Relaxed structures: In

The outermost plane of In on both faces of a (0001) film of In was replaced by Al, Ge or Ag. The film has 3 atoms in its cell. They relaxed, at the in-plane lattice that an earlier step gave it.

A (0001) film of In, about 8 Å thick, relaxed in PBEsol (VASP):
3
Lattice="3.3024 0 0 -1.6512 2.8599 0 0 0 18.4253" pbc="T T F"
In 1.651 0.953 6.553
In 0 0 9.213
In 0 1.907 11.872

A (0001) film of In, about 8 Å thick, with Al for the outermost In, relaxed in PBEsol (VASP):
3
Lattice="3.3024 0 0 -1.6512 2.8599 0 0 0 18.3156" pbc="T T F"
Al 1.651 0.953 6.785
In 0 0 9.158
Al 0 1.907 11.531

A (0001) film of In, about 8 Å thick, with Ge for the outermost In, relaxed in PBEsol (VASP):
3
Lattice="3.3024 0 0 -1.6512 2.8599 0 0 0 18.3156" pbc="T T F"
Ge 1.651 0.953 6.822
In 0 0 9.158
Ge 0 1.907 11.494

A (0001) film of In, about 8 Å thick, with Ag for the outermost In, relaxed in PBEsol (VASP):
3
Lattice="3.3024 0 0 -1.6512 2.8599 0 0 0 18.3156" pbc="T T F"
Ag 1.651 0.953 7.056
In 0 0 9.158
Ag 0 1.907 11.26
